Relaxed structures: Mg2Cd3Te5

In Mg2Cd3Te5, one Mg atom in 6 (site 2 of 2) was replaced by Li or In. All runs used one cell of 30 atoms, in which the atoms and the lattice relaxed.

Mg2Cd3Te5 (Cm), relaxed in r2SCAN (VASP):
{"group": "Cm", "cell": {"a": 7.995, "b": 4.616, "c": 18.976, "beta": 98.09}, "sites": [["Cd", "2a", 0.2002, 0, 0.6009], ["Cd", "2a", 0.2996, 0.5, 0.3984], ["Cd", "2a", 0.4998, 0.5, 0.9994], ["Mg", "2a", 0.1006, 0.5, 0.8017], ["Mg", "2a", 0.4, 0, 0.2005], ["Te", "2a", 0.0508, 0.5, 0.6527], ["Te", "2a", 0.1502, 0, 0.4499], ["Te", "2a", 0.2488, 0.5, 0.2469], ["Te", "2a", 0.3506, 0, 0.0515], ["Te", "2a", 0.4494, 0.5, 0.8481]]}

Li substituting for Mg (site 2 of 2) in Mg2Cd3Te5 (Cm), 1 in 6, relaxed in r2SCAN (VASP):
30
Lattice="-0.003 7.9849 0.0218 6.9136 -3.995 0.0218 -2.3913 -1.3806 -18.71" pbc="T T T"
Te 2.243 -1.364 -15.855
Te -0.063 2.626 -15.86
Te 4.548 2.623 -15.833
Mg 4.541 -2.703 -14.996
Mg 2.237 1.295 -14.993
Mg -0.065 5.283 -14.993
Te 4.553 -2.696 -12.189
Te 2.249 1.299 -12.186
Te -0.056 5.292 -12.186
Cd -0.062 -0.034 -11.217
Cd 4.548 -0.038 -11.195
Cd 2.24 3.955 -11.191
Te -0.049 -0.018 -8.396
Te 4.568 -0.035 -8.374
Te 2.267 3.971 -8.368
Cd 2.245 -1.351 -7.361
Cd -0.043 2.638 -7.352
Cd 4.56 2.618 -7.339
Te 2.297 -1.357 -4.574
Te -0.051 2.633 -4.562
Te 4.582 2.666 -4.553
Li 4.555 -2.695 -3.783
Mg 2.274 1.31 -3.8
Mg -0.034 5.307 -3.8
Te 4.629 -2.652 -1.013
Te 2.322 1.338 -0.96
Te 0.014 5.335 -0.96
Cd 6.892 -3.969 -0.005
Cd 4.62 -0.033 -0.005
Cd 2.341 4.014 -0.012

Li substituting for Mg (site 2 of 2) in Mg2Cd3Te5 (Cm), 1 in 6, relaxed in PBEsol (VASP):
30
Lattice="-0.0014 7.9246 0.026 6.8622 -3.9636 0.026 -2.3918 -1.3809 -18.5324" pbc="T T T"
Te 2.204 -1.369 -15.715
Te -0.083 2.594 -15.722
Te 4.491 2.592 -15.689
Mg 4.485 -2.694 -14.842
Mg 2.197 1.271 -14.839
Mg -0.089 5.23 -14.839
Te 4.511 -2.679 -12.043
Te 2.224 1.284 -12.042
Te -0.064 5.247 -12.042
Cd -0.07 -0.039 -11.097
Cd 4.506 -0.042 -11.071
Cd 2.216 3.921 -11.069
Te -0.055 -0.022 -8.303
Te 4.528 -0.038 -8.277
Te 2.246 3.939 -8.274
Cd 2.22 -1.345 -7.293
Cd -0.047 2.615 -7.287
Cd 4.52 2.594 -7.267
Te 2.303 -1.358 -4.529
Te -0.061 2.606 -4.519
Te 4.549 2.672 -4.503
Li 4.538 -2.664 -3.773
Mg 2.26 1.3 -3.767
Mg -0.032 5.27 -3.767
Te 4.59 -2.634 -1.031
Te 2.3 1.325 -0.939
Te 0.009 5.293 -0.939
Cd 6.828 -3.937 -0.011
Cd 4.581 -0.043 -0.011
Cd 2.326 3.985 -0.021

In substituting for Mg (site 2 of 2) in Mg2Cd3Te5 (Cm), 1 in 6, relaxed in r2SCAN (VASP):
30
Lattice="0.0011 8.0357 0.0001 6.9597 -4.0169 0.0001 -2.3205 -1.3397 -18.8961" pbc="T T T"
Cd 2.318 -1.317 -18.836
Cd -0.019 2.667 -18.834
Cd -2.301 6.683 -18.836
Te 2.319 -1.331 -15.991
Te -0.003 2.677 -15.989
Te 4.647 2.674 -15.991
Mg 4.637 -2.68 -15.136
Mg 2.321 1.344 -15.124
Mg 0.005 5.356 -15.124
Te 4.637 -2.68 -12.342
Te 2.318 1.34 -12.324
Te 0 5.355 -12.324
Cd -0.007 0.002 -11.376
Cd 4.638 -0.007 -11.376
Cd 2.324 4.02 -11.372
Te -0.017 0.011 -8.531
Te 4.642 -0.019 -8.531
Te 2.341 4.03 -8.528
Cd 2.301 -1.325 -7.589
Cd 0.023 2.692 -7.589
Cd 4.643 2.656 -7.589
Te 2.19 -1.266 -4.735
Te 4.639 2.531 -4.735
Te 0.131 2.754 -4.735
In 4.641 -2.677 -3.821
Mg 2.321 1.338 -3.749
Mg 0 5.358 -3.749
Te 4.639 -2.679 -0.859
Te 2.319 1.34 -0.947
Te 0 5.356 -0.947

In substituting for Mg (site 2 of 2) in Mg2Cd3Te5 (Cm), 1 in 6, relaxed in PBEsol (VASP):
30
Lattice="0.001 7.9859 0.0002 6.9165 -3.9921 0.0002 -2.3065 -1.3317 -18.6894" pbc="T T T"
Cd 2.303 -1.31 -18.649
Cd -0.019 2.651 -18.648
Cd -2.288 6.642 -18.649
Te 2.304 -1.327 -15.834
Te 0.001 2.662 -15.833
Te 4.615 2.66 -15.834
Mg 4.61 -2.662 -14.971
Mg 2.307 1.334 -14.959
Mg 0.003 5.324 -14.959
Te 4.608 -2.663 -12.183
Te 2.303 1.331 -12.168
Te -0.002 5.321 -12.168
Cd -0.007 0 -11.246
Cd 4.608 -0.005 -11.246
Cd 2.308 3.995 -11.244
Te -0.01 0.007 -8.426
Te 4.612 -0.011 -8.425
Te 2.319 4.001 -8.424
Cd 2.294 -1.322 -7.518
Cd 4.613 2.649 -7.517
Cd 0.014 2.67 -7.52
Te 2.205 -1.275 -4.68
Te 4.61 2.547 -4.68
Te 0.101 2.72 -4.682
In 4.613 -2.661 -3.78
Mg 2.306 1.33 -3.703
Mg 0 5.324 -3.703
Te 4.61 -2.662 -0.862
Te 2.304 1.331 -0.921
Te 0 5.323 -0.921
